Relaxed structures: CoNb3S6

In CoNb3S6, one Nb atom in 12 (site 1 of 2) was replaced by Zr, Sn or Sb. All runs used one cell of 40 atoms, in which the atoms and the lattice relaxed.

Zr substituting for Nb (site 1 of 2) in CoNb3S6 (P6322), 1 in 12, relaxed in r2SCAN (doubtful: a missing or small moment may come from starting with too little spin, or none):
{"group": "P321", "cell": {"a": 5.787, "c": 23.337}, "sites": [["Co", "2d", "1/3", "2/3", 0.1268], ["Co", "2d", "1/3", "2/3", 0.6246], ["Nb", "1b", 0, 0, 0.5], ["Nb", "2c", 0, 0, 0.2508], ["Nb", "2d", "1/3", "2/3", 0.2533], ["Nb", "2d", "1/3", "2/3", 0.4972], ["Nb", "2d", "1/3", "2/3", 0.7521], ["Nb", "2d", "1/3", "2/3", 0.9964], ["S", "6g", 0.0077, 0.338, 0.1836], ["S", "6g", 0.0081, 0.3394, 0.6823], ["S", "6g", 0.0081, 0.669, 0.567], ["S", "6g", 0.0099, 0.6619, 0.0682], ["Zr", "1a", 0, 0, 0]]}

Zr substituting for Nb (site 1 of 2) in CoNb3S6 (P6322), 1 in 12, relaxed in PBEsol:
{"group": "P321", "cell": {"a": 5.713, "c": 22.862}, "sites": [["Co", "2d", "1/3", "2/3", 0.1269], ["Co", "2d", "1/3", "2/3", 0.6246], ["Nb", "1b", 0, 0, 0.5], ["Nb", "2c", 0, 0, 0.2507], ["Nb", "2d", "1/3", "2/3", 0.2527], ["Nb", "2d", "1/3", "2/3", 0.4979], ["Nb", "2d", "1/3", "2/3", 0.7514], ["Nb", "2d", "1/3", "2/3", 0.9972], ["S", "6g", 0.0038, 0.3348, 0.1822], ["S", "6g", 0.004, 0.6685, 0.5684], ["S", "6g", 0.0042, 0.3357, 0.6809], ["S", "6g", 0.0059, 0.6614, 0.0697], ["Zr", "1a", 0, 0, 0]]}

Sn substituting for Nb (site 1 of 2) in CoNb3S6 (P6322), 1 in 12, relaxed in r2SCAN (doubtful: a missing or small moment may come from starting with too little spin, or none):
{"group": "P321", "cell": {"a": 5.8, "c": 23.447}, "sites": [["Co", "2d", "1/3", "2/3", 0.1285], ["Co", "2d", "1/3", "2/3", 0.6238], ["Nb", "1b", 0, 0, 0.5], ["Nb", "2c", 0, 0, 0.2524], ["Nb", "2d", "1/3", "2/3", 0.2548], ["Nb", "2d", "1/3", "2/3", 0.4972], ["Nb", "2d", "1/3", "2/3", 0.7507], ["Nb", "2d", "1/3", "2/3", 0.9961], ["S", "6g", 0.0077, 0.3374, 0.1855], ["S", "6g", 0.0082, 0.669, 0.5666], ["S", "6g", 0.0083, 0.3399, 0.6813], ["S", "6g", 0.0099, 0.6526, 0.0702], ["Sn", "1a", 0, 0, 0]]}

Sn substituting for Nb (site 1 of 2) in CoNb3S6 (P6322), 1 in 12, relaxed in PBEsol:
{"group": "P321", "cell": {"a": 5.73, "c": 22.957}, "sites": [["Co", "2d", "1/3", "2/3", 0.1285], ["Co", "2d", "1/3", "2/3", 0.6239], ["Nb", "1b", 0, 0, 0.5], ["Nb", "2c", 0, 0, 0.2523], ["Nb", "2d", "1/3", "2/3", 0.2541], ["Nb", "2d", "1/3", "2/3", 0.4979], ["Nb", "2d", "1/3", "2/3", 0.75], ["Nb", "2d", "1/3", "2/3", 0.9975], ["S", "6g", 0.0036, 0.334, 0.184], ["S", "6g", 0.0042, 0.6505, 0.0717], ["S", "6g", 0.0042, 0.3363, 0.6799], ["S", "6g", 0.0043, 0.6685, 0.568], ["Sn", "1a", 0, 0, 0]]}

Sb substituting for Nb (site 1 of 2) in CoNb3S6 (P6322), 1 in 12, relaxed in r2SCAN (doubtful: a missing or small moment may come from starting with too little spin, or none):
{"group": "P321", "cell": {"a": 5.823, "c": 23.43}, "sites": [["Co", "2d", "1/3", "2/3", 0.1296], ["Co", "2d", "1/3", "2/3", 0.6236], ["Nb", "1b", 0, 0, 0.5], ["Nb", "2c", 0, 0, 0.2529], ["Nb", "2d", "1/3", "2/3", 0.2551], ["Nb", "2d", "1/3", "2/3", 0.4972], ["Nb", "2d", "1/3", "2/3", 0.7505], ["Nb", "2d", "1/3", "2/3", 0.996], ["S", "6g", 0.0082, 0.3368, 0.186], ["S", "6g", 0.0087, 0.6691, 0.5665], ["S", "6g", 0.0087, 0.3405, 0.6811], ["S", "6g", 0.0112, 0.6446, 0.0701], ["Sb", "1a", 0, 0, 0]]}

Sb substituting for Nb (site 1 of 2) in CoNb3S6 (P6322), 1 in 12, relaxed in PBEsol:
{"group": "P321", "cell": {"a": 5.751, "c": 22.938}, "sites": [["Co", "2d", "1/3", "2/3", 0.1294], ["Co", "2d", "1/3", "2/3", 0.6237], ["Nb", "1b", 0, 0, 0.5], ["Nb", "2c", 0, 0, 0.2528], ["Nb", "2d", "1/3", "2/3", 0.2544], ["Nb", "2d", "1/3", "2/3", 0.4978], ["Nb", "2d", "1/3", "2/3", 0.7498], ["Nb", "2d", "1/3", "2/3", 0.9975], ["S", "6g", 0.004, 0.3336, 0.1845], ["S", "6g", 0.0047, 0.3369, 0.6798], ["S", "6g", 0.0048, 0.6686, 0.5679], ["S", "6g", 0.0058, 0.6444, 0.0716], ["Sb", "1a", 0, 0, 0]]}
